Relaxed structures: HfPtSi2

Films of HfPtSi2 with (100) faces were cut to different thicknesses. Each has the bulk's composition, and bare surfaces. Indices refer to the conventional cell of the ordered crystal (Pmn21). The in-plane lattice was held at the bulk's, and all atoms relaxed.

The (100) surface of HfPtSi2 (Pmn21), 4.1 Å film, relaxed in PBE (Quantum ESPRESSO):
8
Lattice="5.7742 0 0 0 5.2947 0 0 0 15.053" pbc="T T F"
Si 3.551 3.201 6.351
Si 1.469 4.643 6.431
Pt 3.45 0.753 6.453
Hf 0.597 1.993 6.857
Hf 5.177 4.64 8.196
Si 4.305 1.995 8.622
Pt 2.324 3.401 8.6
Si 2.223 0.553 8.702

The (100) surface of HfPtSi2 (Pmn21), 6.2 Å film, relaxed in PBE (Quantum ESPRESSO):
12
Lattice="5.7742 0 0 0 5.2947 0 0 0 17.1061" pbc="T T F"
Si 1.435 4.577 6.336
Si 3.748 3.331 6.39
Pt 3.529 0.716 6.593
Hf 0.515 1.93 6.804
Si 2.027 0.543 8.553
Si 4.299 2.065 8.553
Pt 2.229 3.419 8.553
Hf 5.216 4.634 8.553
Hf 0.515 1.93 10.302
Pt 3.529 0.716 10.513
Si 3.748 3.331 10.716
Si 1.435 4.577 10.77
